InAl5AsSb5 (P3m1)

The starting structure is that of AlSb (F-43m), with 1/6 of the Al replaced by In and 1/6 of the Sb replaced by As in one ordered arrangement.

r2SCAN: meta-GGA DFT (VASP), gave the structure
HSE06: hybrid DFT (VASP), at the r2SCAN geometry
PBEsol: plane-wave DFT (VASP), relaxed for itself
SevenNet-l3i5: machine-learned potential, relaxed for itself

Computing times, on virtual CPUs of a shared AMD EPYC server
Method | k-points | One run
r2SCAN (VASP) | 7×7×1 | not given
r2SCAN (GPAW) | 7×7×1 | 10 min on 8 CPUs
PBEsol (VASP) | 7×7×1 | not given
rSCAN (GPAW) | 7×7×1 | 9.3 min on 8 CPUs
OFR2 (VASP) | 7×7×1 | not given
HSE06 (VASP) | 8×8×1 | not given
B1WC (VASP) | 4×4×1 | not given
SevenNet-l3i5 | n/a | under 1 s on 1 CPU
One run is the wall time to compute the 12-atom cell from scratch, at fixed geometry with those k-points, plus any analysis of its bands, orbitals and charges, which differs between methods. HSE06 (VASP) takes its exact exchange from every second k-point along each axis. Semilocal runs correct the energies, forces and stresses of B1WC (VASP) for a coarse k-mesh, and a single run's time leaves them out.

Spin-orbit coupling is left out of the properties listed below, though the crystal holds Sb.

The crystal is trigonal (P3m1). Its primitive cell in fractional coordinates:
a, b, c = 4.365, 4.365, 21.332 Å; α, β, γ = 90°, 90°, 120°
Al 0 0 0
Al 0.6667 0.3333 0.3303
Al 0 0 0.4976
Al 0.3333 0.6667 0.665
Al 0.6667 0.3333 0.8324
As 0.6667 0.3333 0.2153
In 0.3333 0.6667 0.1745
Sb 0.3333 0.6667 0.0415
Sb 0 0 0.3723
Sb 0.3333 0.6667 0.5396
Sb 0.6667 0.3333 0.707
Sb 0 0 0.8744

In has 3 As at 2.67 and 1 Sb at 2.84 Å.

Property | r2SCAN | HSE06 | PBEsol | SevenNet-l3i5
Band gap (eV) | 0.84 | 1.17 | 0.45 | n/a
Formation energy (eV/atom) | −0.288 | n/a | −0.133 | −0.198
Volume per atom (Å³) | 29.34 | n/a | 29.11 | 30.23
Bulk modulus (GPa) | n/a | n/a | n/a | 48
Harmonic-mean electron mass (m_e) | 0.107 | n/a | 0.068 | n/a
Harmonic-mean hole mass (m_e) | 0.18 | n/a | 0.15 | n/a

In r2SCAN the gap is direct; the valence edge is mainly Sb p; the conduction edge is mainly In s and As s.

At 0 K, SevenNet-l3i5 finds no imaginary vibration in a supercell of 48 atoms.